Relaxed structures: BaSrSbI

In BaSrSbI, one Sb atom in 7 was replaced by Ge or Sn. All runs used one cell of 28 atoms, in which the atoms and the lattice relaxed.

Ge substituting for Sb in BaSrSbI (R3m), 1 in 7, spin-polarized, relaxed in HSE06 (VASP):
{"group": "R3", "cell": {"a": 13.149, "c": 24.14}, "sites": [["Ba", "3a", 0, 0, 0.9994], ["Ba", "9b", 0.0479, 0.809, 0.6671], ["Ba", "9b", 0.1464, 0.4321, 0.997], ["Ge", "3a", 0, 0, 0.2573], ["I", "3a", 0, 0, 0.7654], ["I", "9b", 0.0475, 0.8123, 0.4313], ["I", "9b", 0.1447, 0.4324, 0.7662], ["Sb", "9b", 0.0469, 0.8095, 0.9239], ["Sb", "9b", 0.1431, 0.4294, 0.2585], ["Sr", "3a", 0, 0, 0.5249], ["Sr", "9b", 0.0479, 0.8121, 0.1937], ["Sr", "9b", 0.142, 0.4276, 0.5243]]}

Ge substituting for Sb in BaSrSbI (R3m), 1 in 7, spin-polarized, relaxed in PBEsol (GPAW):
{"group": "R3", "cell": {"a": 12.854, "c": 23.985}, "sites": [["Ba", "3a", 0, 0, 0.9995], ["Ba", "9b", 0.0455, 0.2319, 0.6657], ["Ba", "9b", 0.1432, 0.7155, 0.9995], ["Ge", "3a", 0, 0, 0.7402], ["I", "3a", 0, 0, 0.2342], ["I", "9b", 0.0455, 0.2384, 0.9015], ["I", "9b", 0.1396, 0.7127, 0.2332], ["Sb", "9b", 0.0499, 0.2401, 0.4094], ["Sb", "9b", 0.1434, 0.7169, 0.7425], ["Sr", "3a", 0, 0, 0.4771], ["Sr", "9b", 0.0491, 0.239, 0.1436], ["Sr", "9b", 0.1486, 0.7119, 0.4765]]}

Ge substituting for Sb in BaSrSbI (R3m), 1 in 7, spin-polarized, relaxed in r2SCAN (VASP):
{"group": "R3", "cell": {"a": 13.156, "c": 24.143}, "sites": [["Ba", "3a", 0, 0, 0.0003], ["Ba", "9b", 0.0475, 0.2339, 0.6693], ["Ba", "9b", 0.1424, 0.7148, 0.9992], ["Ge", "3a", 0, 0, 0.7431], ["I", "3a", 0, 0, 0.2344], ["I", "9b", 0.0453, 0.2344, 0.9005], ["I", "9b", 0.1452, 0.714, 0.2349], ["Sb", "9b", 0.0472, 0.2375, 0.4082], ["Sb", "9b", 0.1428, 0.7137, 0.743], ["Sr", "3a", 0, 0, 0.4753], ["Sr", "9b", 0.0478, 0.2391, 0.1428], ["Sr", "9b", 0.1458, 0.7144, 0.4734]]}

Sn substituting for Sb in BaSrSbI (R3m), 1 in 7, spin-polarized, relaxed in HSE06 (VASP):
{"group": "R3", "cell": {"a": 13.231, "c": 24.125}, "sites": [["Ba", "3a", 0, 0, 0.9996], ["Ba", "9b", 0.049, 0.2418, 0.6686], ["Ba", "9b", 0.1422, 0.7134, 0.9997], ["I", "3a", 0, 0, 0.2345], ["I", "9b", 0.0478, 0.2369, 0.9005], ["I", "9b", 0.1457, 0.7146, 0.2356], ["Sb", "9b", 0.0451, 0.2353, 0.4084], ["Sb", "9b", 0.1431, 0.7116, 0.7422], ["Sn", "3a", 0, 0, 0.7442], ["Sr", "3a", 0, 0, 0.4752], ["Sr", "9b", 0.0462, 0.2377, 0.1419], ["Sr", "9b", 0.1372, 0.7165, 0.4743]]}

Sn substituting for Sb in BaSrSbI (R3m), 1 in 7, spin-polarized, relaxed in PBEsol (GPAW):
{"group": "R3", "cell": {"a": 12.927, "c": 23.981}, "sites": [["Ba", "3a", 0, 0, 0.0013], ["Ba", "9b", 0.0474, 0.8096, 0.6669], ["Ba", "9b", 0.1411, 0.4272, 0.0023], ["I", "3a", 0, 0, 0.7657], ["I", "9b", 0.0478, 0.8076, 0.433], ["I", "9b", 0.1417, 0.4265, 0.7655], ["Sb", "9b", 0.0486, 0.8101, 0.9246], ["Sb", "9b", 0.1429, 0.4281, 0.257], ["Sn", "3a", 0, 0, 0.2589], ["Sr", "3a", 0, 0, 0.5227], ["Sr", "9b", 0.0472, 0.808, 0.1887], ["Sr", "9b", 0.1433, 0.4289, 0.5235]]}

Sn substituting for Sb in BaSrSbI (R3m), 1 in 7, spin-polarized, relaxed in r2SCAN (VASP):
{"group": "R3", "cell": {"a": 13.24, "c": 24.126}, "sites": [["Ba", "3a", 0, 0, 0.9994], ["Ba", "9b", 0.0489, 0.2414, 0.6681], ["Ba", "9b", 0.1423, 0.7135, 0.9993], ["I", "3a", 0, 0, 0.2344], ["I", "9b", 0.0478, 0.2366, 0.9003], ["I", "9b", 0.1458, 0.7148, 0.2353], ["Sb", "9b", 0.0453, 0.2356, 0.4085], ["Sb", "9b", 0.143, 0.7118, 0.7424], ["Sn", "3a", 0, 0, 0.7442], ["Sr", "3a", 0, 0, 0.4755], ["Sr", "9b", 0.0464, 0.2378, 0.1424], ["Sr", "9b", 0.1377, 0.7164, 0.4748]]}
